Crystal record: TaTiHf2Nb2Si4 (P2/m)

TaTiHf2Nb2Si4 was modelled from TiNb2Si2 (P4/mbm) by replacing 50% of the Ti by Ta in an ordered pattern, then replacing 50% of the Nb by Hf in an ordered pattern.

Our DFT code relaxed the cell in r2SCAN, with our DFT code's soft PAW datasets, plane waves to 500 eV, Gaussian smearing of 0.1 eV. A copy was also relaxed with the hybrid HSE06 (our DFT code) and PBEsol (our DFT code).

Computing times, on virtual CPUs of a shared AMD EPYC server
Method | k-points | One run
r2SCAN (our DFT code) | 5×5×10 | 87 s on 1 CPU
r2SCAN (VASP) | 5×5×10 | not given
PBEsol (our DFT code) | 5×5×10 | 56 s on 1 CPU
SCAN+rVV10 (VASP) | 5×5×10 | not given
r2SCAN+D3(BJ) (our DFT code) | 5×5×10 | 47 s on 1 CPU
HSE03 (our DFT code) | 5×5×10 | 43 s on 8 CPUs
HSE06 (our DFT code) | 5×5×10 | 47 s on 8 CPUs
One run is the wall time to compute the 10-atom cell from scratch, at fixed geometry with those k-points, plus any analysis of its bands, orbitals and charges, which differs between methods.

HSE06 tends to make a metal's bands too wide and its moments too large, so a GGA is often nearer to measurement. The density of states is a broadened average over interpolated bands, and can be 20% or more from the value at the Fermi level itself.

Formation energy (eV/atom): r2SCAN gives −0.807, HSE06 gives −0.855, PBEsol gives −0.820
Volume per atom (Å³): r2SCAN gives 16.31, HSE06 gives 16.23, PBEsol gives 16.04
Bulk modulus (GPa): PBEsol gives 183
Density of states within 0.4 eV of E_F (states/eV per atom): r2SCAN gives 0.36, HSE06 gives 0.26, PBEsol gives 0.40
Shear modulus (GPa): PBEsol gives 123
Debye temperature from elasticity (K): PBEsol gives 479

It has no band gap in r2SCAN. It has none in HSE03 or HSE06 either.

At 0 K, r2SCAN finds no imaginary vibration at the zone centre. Its r2SCAN energy of mixing from TaTiNb4Si4 and TaTiHf4Si4 in the P4/m structure is −7 meV/atom.

data_TaTiHf2Nb2Si4
_symmetry_space_group_name_H-M 'P2/m'
_symmetry_Int_Tables_number 10
_cell_length_a 6.745
_cell_length_b 3.576
_cell_length_c 6.761
_cell_angle_alpha 90
_cell_angle_beta 90.62
_cell_angle_gamma 90
loop_
_atom_site_label
_atom_site_fract_x
_atom_site_fract_y
_atom_site_fract_z
Si1 0.3787 0 0.127
Si2 0.1305 0 0.6269
Ta1 0 0 0
Ti1 0.5 0 0.5
Hf1 0.1733 0.5 0.3249
Nb1 0.6734 0.5 0.1683